Magnetic moments of Ba3CaCr4O12 (P1)

The starting structure is that of Sr3CaFe4O12 (P4/mmm), with Fe replaced by Cr, and Sr replaced by Ba.

VASP relaxed the atoms and the lattice in PBE+U, with PBE PAW potentials (O, Ca_pv, Cr_pv, Ba_sv_GW), a 520 eV cutoff, Gaussian smearing of 0.05 eV, U = 3.7 eV on Cr d and 4×4×3 k-points along the computed cell's own vectors. r2SCAN was run once at that geometry, with no U, from the same starting spins. Its potential for Cr has the 3p shell in the core. The spins are collinear and spin–orbit coupling is left out, so no moment has an orbital part. An atom's moment is the part within a sphere round it, so the atoms' moments needn't add up to the cell's. In a test, such moments on V to Ni lay typically 0.2 to 0.4 μB from measured ordered moments. In a test, a search of spin orders like the one below ended with antiparallel spins for three in four known antiferromagnets, and with parallel ones for seven in eight ferromagnets.

Computing times, on virtual CPUs of a shared server
Method | k-points | Work | Runs | Total CPU time
PBE+U (VASP) | 4×4×3 | 1 cell of 20 atoms, relaxed | 29 | 19 h
r2SCAN (VASP) | 4×4×3 | 1 cell of 20 atoms, fixed geometry | 1 | 76 min
A total includes any relaxation, mostly from another method's geometry, and further runs for band edges, spin states, other properties or references, whose cells and meshes can differ.

The PBE+U formation energy is against the pure elements, each relaxed by the same method but with no U on Cr. It includes the fitted corrections of Wang et al. (2021) that the Materials Project uses: −0.687 eV for each O and −1.999 eV for each Cr. In a test on known compounds, such values lay typically 0.05 eV per atom from measured enthalpies, and over 0.18 in one case of ten. It doesn't show whether the crystal is stable against other compounds.

The crystal is triclinic (P1). Its 20-atom cell in POSCAR format:
Ba3CaCr4O12
1.0
5.5887 -0.0571 -0.0037
-0.0571 5.6022 -0.005
-0.0052 -0.007 7.8719
O Ca Cr Ba
12 1 4 3
Direct
0.751 0.264 0.7434
0.2386 0.7443 0.7446
0.7473 0.2566 0.2549
0.2529 0.7532 0.2523
0.502 0.0037 0.9905
0.9979 0.5003 0.0073
0.4722 0.9981 0.5056
0.0012 0.5183 0.4927
0.7505 0.7708 0.7374
0.2358 0.2489 0.7428
0.7492 0.7724 0.2617
0.2471 0.24 0.2549
0.031 0.9592 0.4989
0.5109 0.9894 0.7457
0.0119 0.4815 0.7442
0.5003 0.995 0.2539
0.0002 0.4868 0.2519
0.0017 0.9945 0
0.5011 0.4986 0.9995
0.5034 0.4959 0.4984

Spin moments in μB, in the same order of atoms:
PBE+U: −0.04 −0.04 −0.07 −0.06 −0.04 −0.05 −0.04 −0.06 −0.06 −0.06 −0.06 −0.03 0.01 2.11 2.10 2.13 2.14 0.00 0.00 −0.01
r2SCAN: −0.02 −0.02 −0.06 −0.05 −0.03 −0.02 −0.02 −0.03 −0.04 −0.04 −0.02 0.00 0.01 2.01 1.99 2.09 2.06 −0.01 0.00 −0.01

Net spin moment of the 20-atom cell: PBE+U gives 8.00 μB, r2SCAN gives 7.99 μB
Formation energy: PBE+U gives −2.526 eV/atom
Volume: PBE+U gives 12.32 Å³ per atom

In PBE+U the state given has parallel spins, and a gap at the computed k-points. Its spins started with sizes of 4 μB on Cr. The crystal was first relaxed from a start with parallel spins, and two other patterns of signs were then tried at that geometry. The first state was taken further. The nearest other had antiparallel spins that cancel, and lay 41 meV per atom of Cr above it. An order that wasn't tried may lie lower. While the symmetry was kept, the lowest of these states had partly filled d levels and no gap. So it was relaxed again with no symmetry, which lets the d orbitals fill otherwise. That lowered it by 24 meV per atom, and gave the structure and values here. The orders weren't compared again. Any distortions of under 0.02 Å were then averaged out. The crystal started in the space group P4/mmm and ended in P1. That change may belong to this one state at 0 K, and need not be seen in a sample.